Relaxed structures: Sc4Se3Te3

Biaxial strain was applied to Sc4Se3Te3 in the (0001) plane. Positive strain is tensile. Indices refer to the conventional cell of the ordered crystal (R-3m). The atoms and the rest of the lattice relaxed, so that the only stress is the imposed one.

Sc4Se3Te3 (R-3m), relaxed in HSE06+D3 (VASP):
{"group": "R-3m", "cell": {"a": 3.984, "c": 59.519}, "sites": [["Sc", "6c", 0, 0, 0.1954], ["Sc", "6c", 0, 0, 0.3002], ["Se", "3b", 0, 0, 0.5], ["Se", "6c", 0, 0, 0.3874], ["Te", "3a", 0, 0, 0], ["Te", "6c", 0, 0, 0.1109]]}

Sc4Se3Te3 (R-3m), -1.5% biaxial strain in the (0001) plane, relaxed in HSE06+D3 (VASP):
{"group": "R-3m", "cell": {"a": 3.924, "c": 59.979}, "sites": [["Sc", "6c", 0, 0, 0.1954], ["Sc", "6c", 0, 0, 0.3002], ["Se", "3b", 0, 0, 0.5], ["Se", "6c", 0, 0, 0.3878], ["Te", "3a", 0, 0, 0], ["Te", "6c", 0, 0, 0.1106]]}

Sc4Se3Te3 (R-3m), -1.5% biaxial strain in the (0001) plane, relaxed in rev-vdW-DF2 (VASP):
{"group": "R-3m", "cell": {"a": 3.913, "c": 58.971}, "sites": [["Sc", "6c", 0, 0, 0.1955], ["Sc", "6c", 0, 0, 0.2996], ["Se", "3b", 0, 0, 0.5], ["Se", "6c", 0, 0, 0.3893], ["Te", "3a", 0, 0, 0], ["Te", "6c", 0, 0, 0.1093]]}

Sc4Se3Te3 (R-3m), -1.5% biaxial strain in the (0001) plane, relaxed in r2SCAN+D3(BJ) (VASP):
{"group": "R-3m", "cell": {"a": 3.923, "c": 59.124}, "sites": [["Sc", "6c", 0, 0, 0.1957], ["Sc", "6c", 0, 0, 0.2997], ["Se", "3b", 0, 0, 0.5], ["Se", "6c", 0, 0, 0.3887], ["Te", "3a", 0, 0, 0], ["Te", "6c", 0, 0, 0.1097]]}

Sc4Se3Te3 (R-3m), -0.75% biaxial strain in the (0001) plane, relaxed in HSE06+D3 (VASP):
{"group": "R-3m", "cell": {"a": 3.954, "c": 59.747}, "sites": [["Sc", "6c", 0, 0, 0.1954], ["Sc", "6c", 0, 0, 0.3002], ["Se", "3b", 0, 0, 0.5], ["Se", "6c", 0, 0, 0.3876], ["Te", "3a", 0, 0, 0], ["Te", "6c", 0, 0, 0.1107]]}

Sc4Se3Te3 (R-3m), -0.75% biaxial strain in the (0001) plane, relaxed in rev-vdW-DF2 (VASP):
{"group": "R-3m", "cell": {"a": 3.943, "c": 58.701}, "sites": [["Sc", "6c", 0, 0, 0.1956], ["Sc", "6c", 0, 0, 0.2996], ["Se", "3b", 0, 0, 0.5], ["Se", "6c", 0, 0, 0.3891], ["Te", "3a", 0, 0, 0], ["Te", "6c", 0, 0, 0.1094]]}

Sc4Se3Te3 (R-3m), -0.75% biaxial strain in the (0001) plane, relaxed in r2SCAN+D3(BJ) (VASP):
{"group": "R-3m", "cell": {"a": 3.953, "c": 58.868}, "sites": [["Sc", "6c", 0, 0, 0.1957], ["Sc", "6c", 0, 0, 0.2997], ["Se", "3b", 0, 0, 0.5], ["Se", "6c", 0, 0, 0.3885], ["Te", "3a", 0, 0, 0], ["Te", "6c", 0, 0, 0.1099]]}

Sc4Se3Te3 (R-3m), +0.75% biaxial strain in the (0001) plane, relaxed in HSE06+D3 (VASP):
{"group": "R-3m", "cell": {"a": 4.014, "c": 59.283}, "sites": [["Sc", "6c", 0, 0, 0.1954], ["Sc", "6c", 0, 0, 0.3001], ["Se", "3b", 0, 0, 0.5], ["Se", "6c", 0, 0, 0.3871], ["Te", "3a", 0, 0, 0], ["Te", "6c", 0, 0, 0.111]]}

Sc4Se3Te3 (R-3m), +0.75% biaxial strain in the (0001) plane, relaxed in rev-vdW-DF2 (VASP):
{"group": "R-3m", "cell": {"a": 4.002, "c": 58.175}, "sites": [["Sc", "6c", 0, 0, 0.1957], ["Sc", "6c", 0, 0, 0.2995], ["Se", "3b", 0, 0, 0.5], ["Se", "6c", 0, 0, 0.3887], ["Te", "3a", 0, 0, 0], ["Te", "6c", 0, 0, 0.1097]]}

Sc4Se3Te3 (R-3m), +0.75% biaxial strain in the (0001) plane, relaxed in r2SCAN+D3(BJ) (VASP):
{"group": "R-3m", "cell": {"a": 4.013, "c": 58.361}, "sites": [["Sc", "6c", 0, 0, 0.1957], ["Sc", "6c", 0, 0, 0.2996], ["Se", "3b", 0, 0, 0.5], ["Se", "6c", 0, 0, 0.3881], ["Te", "3a", 0, 0, 0], ["Te", "6c", 0, 0, 0.1101]]}

Sc4Se3Te3 (R-3m), +1.5% biaxial strain in the (0001) plane, relaxed in HSE06+D3 (VASP):
{"group": "R-3m", "cell": {"a": 4.044, "c": 59.044}, "sites": [["Sc", "6c", 0, 0, 0.1955], ["Sc", "6c", 0, 0, 0.3001], ["Se", "3b", 0, 0, 0.5], ["Se", "6c", 0, 0, 0.3869], ["Te", "3a", 0, 0, 0], ["Te", "6c", 0, 0, 0.1112]]}

Sc4Se3Te3 (R-3m), +1.5% biaxial strain in the (0001) plane, relaxed in rev-vdW-DF2 (VASP):
{"group": "R-3m", "cell": {"a": 4.032, "c": 57.908}, "sites": [["Sc", "6c", 0, 0, 0.1957], ["Sc", "6c", 0, 0, 0.2995], ["Se", "3b", 0, 0, 0.5], ["Se", "6c", 0, 0, 0.3885], ["Te", "3a", 0, 0, 0], ["Te", "6c", 0, 0, 0.1098]]}

Sc4Se3Te3 (R-3m), +1.5% biaxial strain in the (0001) plane, relaxed in r2SCAN+D3(BJ) (VASP):
{"group": "R-3m", "cell": {"a": 4.043, "c": 58.099}, "sites": [["Sc", "6c", 0, 0, 0.1957], ["Sc", "6c", 0, 0, 0.2996], ["Se", "3b", 0, 0, 0.5], ["Se", "6c", 0, 0, 0.3879], ["Te", "3a", 0, 0, 0], ["Te", "6c", 0, 0, 0.1102]]}

Sc4Se3Te3 (R-3m), +1.5% biaxial strain in the (0001) plane, other dimensions held, relaxed in HSE06+D3 (VASP):
{"group": "R-3m", "cell": {"a": 4.044, "c": 59.518}, "sites": [["Sc", "6c", 0, 0, 0.1953], ["Sc", "6c", 0, 0, 0.3003], ["Se", "3b", 0, 0, 0.5], ["Se", "6c", 0, 0, 0.3866], ["Te", "3a", 0, 0, 0], ["Te", "6c", 0, 0, 0.1115]]}

Sc4Se3Te3 (R-3m), +1.5% biaxial strain in the (0001) plane, other dimensions held, relaxed in rev-vdW-DF2 (VASP):
{"group": "R-3m", "cell": {"a": 4.032, "c": 58.444}, "sites": [["Sc", "6c", 0, 0, 0.1955], ["Sc", "6c", 0, 0, 0.2997], ["Se", "3b", 0, 0, 0.5], ["Se", "6c", 0, 0, 0.3881], ["Te", "3a", 0, 0, 0], ["Te", "6c", 0, 0, 0.1101]]}

Sc4Se3Te3 (R-3m), +1.5% biaxial strain in the (0001) plane, other dimensions held, relaxed in r2SCAN+D3(BJ) (VASP):
{"group": "R-3m", "cell": {"a": 4.043, "c": 58.614}, "sites": [["Sc", "6c", 0, 0, 0.1956], ["Sc", "6c", 0, 0, 0.2998], ["Se", "3b", 0, 0, 0.5], ["Se", "6c", 0, 0, 0.3876], ["Te", "3a", 0, 0, 0], ["Te", "6c", 0, 0, 0.1106]]}
